Relaxed structures: Zr3Pd4Sb4

One point defect at a time was put into Zr3Pd4Sb4: Zr vacancy (11-fold site); Zr interstitial. The perfect cell has 33 atoms. Its lattice was held, and the atoms relaxed.

A neutral Zr vacancy (11-fold site) in Zr3Pd4Sb4 (P1), 33-atom cell, relaxed in r2SCAN:
32
Lattice="6.9024 -4.1943 0.0232 0.1236 -4.1943 -7.9864 6.9024 8.3886 0.0232" pbc="T T T"
Zr 7.045 -4.185 -7.876
Zr 7.045 0.017 -7.923
Zr 7.086 4.164 -7.911
Sb 5.191 2.117 -7.181
Sb 5.213 -6.329 -7.148
Sb 5.176 -2.088 -7.1
Pd 2.441 -2.091 -6.869
Pd 9.33 -2.103 -6.807
Pd 9.311 2.103 -6.849
Pd 4.202 -4.268 -5.89
Pd 4.187 0.072 -5.867
Pd 11.044 -0.005 -5.842
Sb 8.415 -4.234 -5.352
Sb 8.328 0.009 -5.389
Sb 8.441 4.23 -5.376
Zr 10.042 -2.124 -3.927
Zr 10.046 2.124 -3.938
Sb 5.094 -4.122 -3.372
Sb 5.091 -0.052 -3.353
Sb 5.149 4.187 -3.374
Pd 7.73 -4.118 -2.816
Pd 7.766 -0.006 -2.836
Pd 7.784 4.114 -2.848
Pd 5.694 -2.086 -1.795
Pd 5.634 2.087 -1.777
Pd 12.573 2.111 -1.827
Sb 8.486 6.289 -1.508
Sb 8.491 -2.084 -1.374
Sb 8.461 2.079 -1.383
Zr 3.552 -0.052 -0.824
Zr 10.472 0.015 -0.805
Zr 10.435 4.228 -0.825

A neutral Zr vacancy (11-fold site) in Zr3Pd4Sb4 (P1), 33-atom cell, relaxed in PBEsol:
32
Lattice="6.7905 -4.1616 0.0291 0.1146 -4.1615 -7.9414 6.7905 8.3231 0.0291" pbc="T T T"
Zr 6.929 0.018 -7.893
Zr 6.969 4.131 -7.873
Zr 6.928 -4.153 -7.833
Sb 5.133 -6.28 -7.091
Sb 5.109 2.099 -7.129
Sb 5.096 -2.068 -7.05
Pd 2.384 -2.072 -6.814
Pd 9.149 2.083 -6.806
Pd 9.155 -2.085 -6.746
Pd 4.13 -4.229 -5.855
Pd 10.859 -0.007 -5.801
Pd 4.11 0.069 -5.836
Sb 8.146 0.016 -5.353
Sb 8.24 -4.201 -5.304
Sb 8.271 4.191 -5.338
Zr 9.866 -2.094 -3.887
Zr 9.875 2.093 -3.897
Sb 4.999 -4.078 -3.361
Sb 5.085 4.154 -3.365
Sb 4.992 -0.063 -3.345
Pd 7.61 -4.079 -2.787
Pd 7.644 -0.01 -2.813
Pd 7.684 4.078 -2.821
Pd 5.606 -2.068 -1.778
Pd 5.547 2.063 -1.775
Pd 12.379 2.1 -1.816
Sb 8.366 6.243 -1.506
Sb 8.327 2.055 -1.357
Sb 8.359 -2.064 -1.347
Zr 3.498 -0.041 -0.806
Zr 10.31 0.016 -0.8
Zr 10.269 4.184 -0.798

A neutral Zr interstitial in Zr3Pd4Sb4 (P1), 33-atom cell, relaxed in r2SCAN:
34
Lattice="6.9024 -4.1943 0.0232 0.1236 -4.1943 -7.9864 6.9024 8.3886 0.0232" pbc="T T T"
Zr 7.022 -4.183 -7.928
Zr 7.038 -0.017 -7.935
Zr 7.036 4.198 -7.915
Sb 5.112 -6.298 -7.236
Sb 5.179 -2.087 -7.115
Sb 5.234 2.091 -7.142
Pd 9.404 -2.036 -6.867
Pd 2.383 -2.104 -6.807
Pd 9.355 2.044 -6.832
Pd 4.227 -4.213 -5.837
Pd 4.165 0.013 -5.849
Pd 11.121 0 -5.8
Sb 8.381 -4.057 -5.429
Sb 8.326 -0.01 -5.405
Sb 8.419 4.075 -5.413
Zr 6.646 -6.296 -4.767
Zr 3.087 -2.06 -3.944
Zr 10.027 -2.085 -3.89
Zr 10.045 2.048 -3.879
Sb 5.083 -4.152 -3.318
Sb 5.11 0 -3.347
Sb 5.131 4.147 -3.301
Pd 7.79 -4.218 -2.86
Pd 7.794 -0.022 -2.859
Pd 7.826 4.246 -2.854
Pd 5.711 -2.077 -1.816
Pd 5.629 2.065 -1.774
Pd 12.621 2.107 -1.811
Sb 8.449 -2.092 -1.385
Sb 8.428 2.086 -1.421
Sb 8.486 6.303 -1.38
Zr 3.537 0.037 -0.817
Zr 10.431 0.006 -0.751
Zr 10.437 4.152 -0.767

A neutral Zr interstitial in Zr3Pd4Sb4 (P1), 33-atom cell, relaxed in PBEsol:
34
Lattice="6.7905 -4.1616 0.0291 0.1146 -4.1615 -7.9414 6.7905 8.3231 0.0291" pbc="T T T"
Zr 6.905 -4.156 -7.867
Zr 6.917 -0.012 -7.892
Zr 6.924 4.167 -7.862
Sb 5.016 -6.255 -7.214
Sb 5.095 -2.073 -7.059
Sb 5.149 2.081 -7.087
Pd 9.228 -2.019 -6.811
Pd 9.173 2.021 -6.778
Pd 2.325 -2.084 -6.749
Pd 4.166 -4.19 -5.816
Pd 4.103 0.017 -5.825
Pd 10.934 0.004 -5.765
Sb 8.223 -4.012 -5.376
Sb 8.15 -0.012 -5.359
Sb 8.267 4.034 -5.365
Zr 6.517 -6.249 -4.749
Zr 3.032 -2.038 -3.91
Zr 9.858 -2.066 -3.845
Zr 9.884 2.027 -3.84
Sb 5.007 -4.113 -3.314
Sb 5.044 0.007 -3.348
Sb 5.066 4.103 -3.293
Pd 7.67 -4.178 -2.826
Pd 7.68 -0.026 -2.822
Pd 7.719 4.209 -2.825
Pd 5.618 -2.055 -1.82
Pd 5.538 2.044 -1.757
Pd 12.394 2.091 -1.795
Sb 8.318 -2.076 -1.352
Sb 8.291 2.068 -1.396
Sb 8.34 6.256 -1.358
Zr 3.483 0.032 -0.823
Zr 10.271 0.008 -0.75
Zr 10.267 4.121 -0.772
